Relaxed structures: YZn3Co2

In YZn3Co2, every Co atom was replaced by Ni, Cu or Ru. Each began in the structure of YZn3Co2, and the atoms and the lattice relaxed within its symmetry.

YZn3Co2 (Cmmm), spin-polarized, relaxed in r2SCAN:
{"group": "Cmmm", "cell": {"a": 4.902, "b": 9.111, "c": 4.122}, "sites": [["Co", "4f", 0.25, 0.25, 0.5], ["Y", "2a", 0, 0, 0], ["Zn", "2c", 0, 0.5, 0.5], ["Zn", "4i", 0, 0.317, 0]]}

YZn3Co2 (Cmmm), spin-polarized, relaxed in PBEsol:
{"group": "Cmmm", "cell": {"a": 4.941, "b": 8.91, "c": 4.018}, "sites": [["Co", "4f", 0.25, 0.25, 0.5], ["Y", "2a", 0, 0, 0], ["Zn", "2c", 0, 0.5, 0.5], ["Zn", "4i", 0, 0.3206, 0]]}

YZn3Co2 (Cmmm), spin-polarized, relaxed in r2SCAN+rVV10:
{"group": "Cmmm", "cell": {"a": 4.887, "b": 9.063, "c": 4.104}, "sites": [["Co", "4f", 0.25, 0.25, 0.5], ["Y", "2a", 0, 0, 0], ["Zn", "2c", 0, 0.5, 0.5], ["Zn", "4i", 0, 0.3176, 0]]}

YZn3Co2 (Cmmm), spin-polarized, relaxed in HSE06:
{"group": "Cmmm", "cell": {"a": 4.973, "b": 9.246, "c": 4.211}, "sites": [["Co", "4f", 0.25, 0.25, 0.5], ["Y", "2a", 0, 0, 0], ["Zn", "2c", 0, 0.5, 0.5], ["Zn", "4i", 0, 0.3168, 0]]}

YZn3Ni2 (Cmmm), relaxed in PBEsol:
{"group": "Cmmm", "cell": {"a": 5.071, "b": 8.835, "c": 3.966}, "sites": [["Ni", "4f", 0.25, 0.25, 0.5], ["Y", "2a", 0, 0, 0], ["Zn", "2c", 0, 0.5, 0.5], ["Zn", "4i", 0, 0.3233, 0]]}

YZn3Ni2 (Cmmm), relaxed in r2SCAN+rVV10:
{"group": "Cmmm", "cell": {"a": 5.091, "b": 8.862, "c": 3.96}, "sites": [["Ni", "4f", 0.25, 0.25, 0.5], ["Y", "2a", 0, 0, 0], ["Zn", "2c", 0, 0.5, 0.5], ["Zn", "4i", 0, 0.3231, 0]]}

YZn3Ni2 (Cmmm), relaxed in HSE06:
{"group": "Cmmm", "cell": {"a": 5.165, "b": 8.98, "c": 4.004}, "sites": [["Ni", "4f", 0.25, 0.25, 0.5], ["Y", "2a", 0, 0, 0], ["Zn", "2c", 0, 0.5, 0.5], ["Zn", "4i", 0, 0.322, 0]]}

YZn3Cu2 (Cmmm), relaxed in PBEsol:
{"group": "Cmmm", "cell": {"a": 5.058, "b": 8.942, "c": 4.085}, "sites": [["Cu", "4f", 0.25, 0.25, 0.5], ["Y", "2a", 0, 0, 0], ["Zn", "2c", 0, 0.5, 0.5], ["Zn", "4i", 0, 0.3264, 0]]}

YZn3Cu2 (Cmmm), relaxed in r2SCAN+rVV10:
{"group": "Cmmm", "cell": {"a": 5.075, "b": 8.976, "c": 4.084}, "sites": [["Cu", "4f", 0.25, 0.25, 0.5], ["Y", "2a", 0, 0, 0], ["Zn", "2c", 0, 0.5, 0.5], ["Zn", "4i", 0, 0.3264, 0]]}

YZn3Cu2 (Cmmm), relaxed in HSE06:
{"group": "Cmmm", "cell": {"a": 5.162, "b": 9.196, "c": 4.134}, "sites": [["Cu", "4f", 0.25, 0.25, 0.5], ["Y", "2a", 0, 0, 0], ["Zn", "2c", 0, 0.5, 0.5], ["Zn", "4i", 0, 0.3266, 0]]}

YZn3Ru2 (Cmmm), relaxed in PBEsol:
{"group": "Cmmm", "cell": {"a": 5.167, "b": 9.009, "c": 4.152}, "sites": [["Ru", "4f", 0.25, 0.25, 0.5], ["Y", "2a", 0, 0, 0], ["Zn", "2c", 0, 0.5, 0.5], ["Zn", "4i", 0, 0.3293, 0]]}

YZn3Ru2 (Cmmm), relaxed in r2SCAN+rVV10:
{"group": "Cmmm", "cell": {"a": 5.18, "b": 9.037, "c": 4.161}, "sites": [["Ru", "4f", 0.25, 0.25, 0.5], ["Y", "2a", 0, 0, 0], ["Zn", "2c", 0, 0.5, 0.5], ["Zn", "4i", 0, 0.3291, 0]]}

YZn3Ru2 (Cmmm), relaxed in HSE06:
{"group": "Cmmm", "cell": {"a": 5.078, "b": 9.214, "c": 4.27}, "sites": [["Ru", "4f", 0.25, 0.25, 0.5], ["Y", "2a", 0, 0, 0], ["Zn", "2c", 0, 0.5, 0.5], ["Zn", "4i", 0, 0.3236, 0]]}

YZn3Ru2 (Cmmm), held on the lattice of YZn3Co2, relaxed in r2SCAN:
{"group": "Cmmm", "cell": {"a": 4.903, "b": 9.112, "c": 4.121}, "sites": [["Ru", "4f", 0.25, 0.25, 0.5], ["Y", "2a", 0, 0, 0], ["Zn", "2c", 0, 0.5, 0.5], ["Zn", "4i", 0, 0.3333, 0]]}

YZn3Ru2 (Cmmm), held on the lattice of YZn3Co2, relaxed in PBEsol:
{"group": "Cmmm", "cell": {"a": 4.941, "b": 8.91, "c": 4.018}, "sites": [["Ru", "4f", 0.25, 0.25, 0.5], ["Y", "2a", 0, 0, 0], ["Zn", "2c", 0, 0.5, 0.5], ["Zn", "4i", 0, 0.3358, 0]]}

YZn3Ru2 (Cmmm), held on the lattice of YZn3Co2, relaxed in r2SCAN+rVV10:
{"group": "Cmmm", "cell": {"a": 4.887, "b": 9.062, "c": 4.103}, "sites": [["Ru", "4f", 0.25, 0.25, 0.5], ["Y", "2a", 0, 0, 0], ["Zn", "2c", 0, 0.5, 0.5], ["Zn", "4i", 0, 0.334, 0]]}

YZn3Ru2 (Cmmm), held on the lattice of YZn3Co2, relaxed in HSE06:
{"group": "Cmmm", "cell": {"a": 4.973, "b": 9.246, "c": 4.211}, "sites": [["Ru", "4f", 0.25, 0.25, 0.5], ["Y", "2a", 0, 0, 0], ["Zn", "2c", 0, 0.5, 0.5], ["Zn", "4i", 0, 0.3259, 0]]}
